Trigonal NiPtH6 from first principles

NiPtH6 was built from PdPtF6 (R-3) by replacing F by H, then replacing Pd by Ni.

Method
Our DFT code relaxed the cell in r2SCAN, with our DFT code's soft PAW datasets, plane waves to 500 eV, Gaussian smearing of 0.1 eV. A copy was also relaxed with the hybrid HSE06 (our DFT code), PBEsol (our DFT code) and the machine-learned potential SevenNet-l3i5.

Computing times, on virtual CPUs of a shared AMD EPYC server
Method | k-points | One run
r2SCAN (our DFT code) | 9×9×9 | 26 s on 1 CPU
PBEsol (our DFT code) | 9×9×9 | 18 s on 1 CPU
rSCAN (VASP) | 9×9×9 | not given
mBEEF (VASP) | 9×9×9 | not given
HSE06 (our DFT code) | 9×9×9 | 33 s on 4 CPUs
RPA@PBEsol (VASP) | n/a | not given
SevenNet-l3i5 | n/a | under 1 s on 1 CPU
One run is the wall time to compute the 8-atom cell from scratch, at fixed geometry with those k-points, plus any analysis of its bands, orbitals and charges, which differs between methods. The RPA's time for a cell covers about twenty starts of its program, on the primitive cell and several k-meshes, which count as one run.

The properties listed below are for a state with no moment on Ni. HSE06 tends to make a metal's bands too wide and its moments too large, so a GGA is often nearer to measurement. The density of states is a broadened average over interpolated bands, and can be 20% or more from the value at the Fermi level itself.

Structure
The crystal is trigonal (R-3). Its primitive cell in POSCAR format:
NiPtH6
1.0
-3.6786 -2.1688 1.2522
-3.6786 2.1688 1.2522
-3.6786 0 -2.5044
H Ni Pt
6 1 1
Direct
0.8728 0.2456 0.639
0.1272 0.7544 0.361
0.2456 0.639 0.8728
0.7544 0.361 0.1272
0.639 0.8728 0.2456
0.361 0.1272 0.7544
0 0 0
0.5 0.5 0.5

Properties
Property | r2SCAN | HSE06 | PBEsol | SevenNet-l3i5
Formation energy (eV/atom) | 0.102 | 0.100 | 0.071 | 0.205
Volume per atom (Å³) | 7.49 | 7.59 | 7.05 | 8.05
Bulk modulus (GPa) | n/a | 36 | 50 | 55
Density of states at E_F (states/eV per atom) | 0.15 | 0.13 | 0.16 | n/a
Highest phonon at Γ (cm⁻¹) | 2097 | 2123 | 1996 | 1608

It has no band gap in r2SCAN, and the states at the Fermi level are mainly Ni d and H s. It has none in HSE06 either.

Stability
At 0 K, r2SCAN finds no imaginary vibration at the zone centre, though SevenNet-l3i5 finds it unstable, with imaginary vibration at the zone centre (down to 522i cm⁻¹). In r2SCAN it is unstable against its elements. The RPA's numerical error is about 5 meV per atom in a crystal with a clear gap and 15 in one without (40 in a magnetic metal), or at times three times that, so it doesn't resolve smaller differences. Its formation energies count from magnetic elements whose own energies can be 0.1 to 0.2 eV per atom off. In RPA@PBEsol (VASP), at the r2SCAN geometry and so with some strain energy, this crystal's formation energy from the elements is 0.256 eV/atom.